Relaxed structures: ZrCoZn

A uniaxial stress strained ZrCoZn along [001]. Positive strain is tensile. Indices refer to the conventional cell of the ordered crystal (Cmcm). The atoms and the rest of the lattice relaxed, so that the only stress is the imposed one.

ZrCoZn (Cmcm), relaxed in PBEsol (our DFT code):
{"group": "Cmcm", "cell": {"a": 3.981, "b": 8.871, "c": 5.047}, "sites": [["Co", "4c", 0, 0.4034, 0.25], ["Zn", "4a", 0, 0, 0], ["Zr", "4c", 0, 0.2931, 0.75]]}

ZrCoZn (Cmcm), relaxed in LDA (VASP):
{"group": "Cmcm", "cell": {"a": 3.946, "b": 8.785, "c": 5.005}, "sites": [["Co", "4c", 0, 0.4032, 0.25], ["Zn", "4a", 0, 0, 0], ["Zr", "4c", 0, 0.2936, 0.75]]}

ZrCoZn (Cmcm), relaxed in OFR2 (VASP):
{"group": "Cmcm", "cell": {"a": 3.98, "b": 8.901, "c": 5.056}, "sites": [["Co", "4c", 0, 0.4031, 0.25], ["Zn", "4a", 0, 0, 0], ["Zr", "4c", 0, 0.2928, 0.75]]}

ZrCoZn (Cmcm), relaxed in HSE06 (our DFT code):
{"group": "Cmcm", "cell": {"a": 4.013, "b": 8.903, "c": 5.098}, "sites": [["Co", "4c", 0, 0.3999, 0.25], ["Zn", "4a", 0, 0, 0], ["Zr", "4c", 0, 0.2914, 0.75]]}

ZrCoZn (Cmcm), relaxed in HISS (our DFT code):
{"group": "Cmcm", "cell": {"a": 4.015, "b": 8.846, "c": 5.076}, "sites": [["Co", "4c", 0, 0.4005, 0.25], ["Zn", "4a", 0, 0, 0], ["Zr", "4c", 0, 0.292, 0.75]]}

ZrCoZn (Cmcm), -1.6% uniaxial strain along [001], relaxed in r2SCAN (our DFT code):
{"group": "Cmcm", "cell": {"a": 4.024, "b": 8.984, "c": 5.004}, "sites": [["Co", "4c", 0, 0.4043, 0.25], ["Zn", "4a", 0, 0, 0], ["Zr", "4c", 0, 0.2924, 0.75]]}

ZrCoZn (Cmcm), -1.6% uniaxial strain along [001], relaxed in PBEsol (our DFT code):
{"group": "Cmcm", "cell": {"a": 4.004, "b": 8.914, "c": 4.967}, "sites": [["Co", "4c", 0, 0.404, 0.25], ["Zn", "4a", 0, 0, 0], ["Zr", "4c", 0, 0.2928, 0.75]]}

ZrCoZn (Cmcm), -1.6% uniaxial strain along [001], relaxed in HSE06 (our DFT code):
{"group": "Cmcm", "cell": {"a": 4.035, "b": 8.945, "c": 5.016}, "sites": [["Co", "4c", 0, 0.4002, 0.25], ["Zn", "4a", 0, 0, 0], ["Zr", "4c", 0, 0.2912, 0.75]]}

ZrCoZn (Cmcm), -1.6% uniaxial strain along [001], relaxed in HISS (our DFT code):
{"group": "Cmcm", "cell": {"a": 4.038, "b": 8.882, "c": 4.996}, "sites": [["Co", "4c", 0, 0.401, 0.25], ["Zn", "4a", 0, 0, 0], ["Zr", "4c", 0, 0.2919, 0.75]]}

ZrCoZn (Cmcm), -1.6% uniaxial strain along [001], relaxed in LDA (CP2K):
{"group": "Cmcm", "cell": {"a": 3.973, "b": 8.832, "c": 4.916}, "sites": [["Co", "4c", 0, 0.4034, 0.25], ["Zn", "4a", 0, 0, 0], ["Zr", "4c", 0, 0.2937, 0.75]]}

ZrCoZn (Cmcm), -0.8% uniaxial strain along [001], relaxed in r2SCAN (our DFT code):
{"group": "Cmcm", "cell": {"a": 4.013, "b": 8.962, "c": 5.044}, "sites": [["Co", "4c", 0, 0.404, 0.25], ["Zn", "4a", 0, 0, 0], ["Zr", "4c", 0, 0.2925, 0.75]]}

ZrCoZn (Cmcm), -0.8% uniaxial strain along [001], relaxed in PBEsol (our DFT code):
{"group": "Cmcm", "cell": {"a": 3.992, "b": 8.893, "c": 5.007}, "sites": [["Co", "4c", 0, 0.4037, 0.25], ["Zn", "4a", 0, 0, 0], ["Zr", "4c", 0, 0.2929, 0.75]]}

ZrCoZn (Cmcm), -0.8% uniaxial strain along [001], relaxed in HSE06 (our DFT code):
{"group": "Cmcm", "cell": {"a": 4.023, "b": 8.925, "c": 5.057}, "sites": [["Co", "4c", 0, 0.4001, 0.25], ["Zn", "4a", 0, 0, 0], ["Zr", "4c", 0, 0.2913, 0.75]]}

ZrCoZn (Cmcm), -0.8% uniaxial strain along [001], relaxed in HISS (our DFT code):
{"group": "Cmcm", "cell": {"a": 4.025, "b": 8.865, "c": 5.036}, "sites": [["Co", "4c", 0, 0.4007, 0.25], ["Zn", "4a", 0, 0, 0], ["Zr", "4c", 0, 0.292, 0.75]]}

ZrCoZn (Cmcm), -0.8% uniaxial strain along [001], relaxed in LDA (CP2K):
{"group": "Cmcm", "cell": {"a": 3.961, "b": 8.809, "c": 4.956}, "sites": [["Co", "4c", 0, 0.4031, 0.25], ["Zn", "4a", 0, 0, 0], ["Zr", "4c", 0, 0.2938, 0.75]]}

ZrCoZn (Cmcm), +0.8% uniaxial strain along [001], relaxed in r2SCAN (our DFT code):
{"group": "Cmcm", "cell": {"a": 3.991, "b": 8.92, "c": 5.126}, "sites": [["Co", "4c", 0, 0.4033, 0.25], ["Zn", "4a", 0, 0, 0], ["Zr", "4c", 0, 0.2929, 0.75]]}

ZrCoZn (Cmcm), +0.8% uniaxial strain along [001], relaxed in PBEsol (our DFT code):
{"group": "Cmcm", "cell": {"a": 3.97, "b": 8.848, "c": 5.088}, "sites": [["Co", "4c", 0, 0.4031, 0.25], ["Zn", "4a", 0, 0, 0], ["Zr", "4c", 0, 0.2933, 0.75]]}

ZrCoZn (Cmcm), +0.8% uniaxial strain along [001], relaxed in HSE06 (our DFT code):
{"group": "Cmcm", "cell": {"a": 4.003, "b": 8.882, "c": 5.138}, "sites": [["Co", "4c", 0, 0.3997, 0.25], ["Zn", "4a", 0, 0, 0], ["Zr", "4c", 0, 0.2915, 0.75]]}

ZrCoZn (Cmcm), +0.8% uniaxial strain along [001], relaxed in HISS (our DFT code):
{"group": "Cmcm", "cell": {"a": 4.003, "b": 8.826, "c": 5.117}, "sites": [["Co", "4c", 0, 0.4002, 0.25], ["Zn", "4a", 0, 0, 0], ["Zr", "4c", 0, 0.292, 0.75]]}

ZrCoZn (Cmcm), +0.8% uniaxial strain along [001], relaxed in LDA (CP2K):
{"group": "Cmcm", "cell": {"a": 3.938, "b": 8.764, "c": 5.036}, "sites": [["Co", "4c", 0, 0.4025, 0.25], ["Zn", "4a", 0, 0, 0], ["Zr", "4c", 0, 0.2941, 0.75]]}

ZrCoZn (Cmcm), +1.6% uniaxial strain along [001], relaxed in r2SCAN (our DFT code):
{"group": "Cmcm", "cell": {"a": 3.981, "b": 8.899, "c": 5.166}, "sites": [["Co", "4c", 0, 0.403, 0.25], ["Zn", "4a", 0, 0, 0], ["Zr", "4c", 0, 0.293, 0.75]]}

ZrCoZn (Cmcm), +1.6% uniaxial strain along [001], relaxed in PBEsol (our DFT code):
{"group": "Cmcm", "cell": {"a": 3.961, "b": 8.825, "c": 5.129}, "sites": [["Co", "4c", 0, 0.4028, 0.25], ["Zn", "4a", 0, 0, 0], ["Zr", "4c", 0, 0.2935, 0.75]]}

ZrCoZn (Cmcm), +1.6% uniaxial strain along [001], relaxed in LDA (VASP):
{"group": "Cmcm", "cell": {"a": 3.926, "b": 8.739, "c": 5.085}, "sites": [["Co", "4c", 0, 0.4026, 0.25], ["Zn", "4a", 0, 0, 0], ["Zr", "4c", 0, 0.2941, 0.75]]}

ZrCoZn (Cmcm), +1.6% uniaxial strain along [001], relaxed in OFR2 (VASP):
{"group": "Cmcm", "cell": {"a": 3.959, "b": 8.851, "c": 5.138}, "sites": [["Co", "4c", 0, 0.4024, 0.25], ["Zn", "4a", 0, 0, 0], ["Zr", "4c", 0, 0.2932, 0.75]]}

ZrCoZn (Cmcm), +1.6% uniaxial strain along [001], relaxed in HSE06 (our DFT code):
{"group": "Cmcm", "cell": {"a": 3.993, "b": 8.859, "c": 5.179}, "sites": [["Co", "4c", 0, 0.3994, 0.25], ["Zn", "4a", 0, 0, 0], ["Zr", "4c", 0, 0.2917, 0.75]]}

ZrCoZn (Cmcm), +1.6% uniaxial strain along [001], relaxed in HISS (our DFT code):
{"group": "Cmcm", "cell": {"a": 3.993, "b": 8.805, "c": 5.158}, "sites": [["Co", "4c", 0, 0.4, 0.25], ["Zn", "4a", 0, 0, 0], ["Zr", "4c", 0, 0.2921, 0.75]]}

ZrCoZn (Cmcm), +1.6% uniaxial strain along [001], other dimensions held, relaxed in r2SCAN (our DFT code):
{"group": "Cmcm", "cell": {"a": 4.002, "b": 8.941, "c": 5.166}, "sites": [["Co", "4c", 0, 0.4031, 0.25], ["Zn", "4a", 0, 0, 0], ["Zr", "4c", 0, 0.2928, 0.75]]}

ZrCoZn (Cmcm), +1.6% uniaxial strain along [001], other dimensions held, relaxed in PBEsol (our DFT code):
{"group": "Cmcm", "cell": {"a": 3.98, "b": 8.871, "c": 5.129}, "sites": [["Co", "4c", 0, 0.4029, 0.25], ["Zn", "4a", 0, 0, 0], ["Zr", "4c", 0, 0.2933, 0.75]]}

ZrCoZn (Cmcm), +1.6% uniaxial strain along [001], other dimensions held, relaxed in HSE06 (our DFT code):
{"group": "Cmcm", "cell": {"a": 4.012, "b": 8.906, "c": 5.179}, "sites": [["Co", "4c", 0, 0.3994, 0.25], ["Zn", "4a", 0, 0, 0], ["Zr", "4c", 0, 0.2913, 0.75]]}

ZrCoZn (Cmcm), +1.6% uniaxial strain along [001], other dimensions held, relaxed in HISS (our DFT code):
{"group": "Cmcm", "cell": {"a": 4.013, "b": 8.849, "c": 5.158}, "sites": [["Co", "4c", 0, 0.3999, 0.25], ["Zn", "4a", 0, 0, 0], ["Zr", "4c", 0, 0.2919, 0.75]]}

ZrCoZn (Cmcm), +1.6% uniaxial strain along [001], other dimensions held, relaxed in LDA (CP2K):
{"group": "Cmcm", "cell": {"a": 3.949, "b": 8.788, "c": 5.076}, "sites": [["Co", "4c", 0, 0.4024, 0.25], ["Zn", "4a", 0, 0, 0], ["Zr", "4c", 0, 0.2941, 0.75]]}
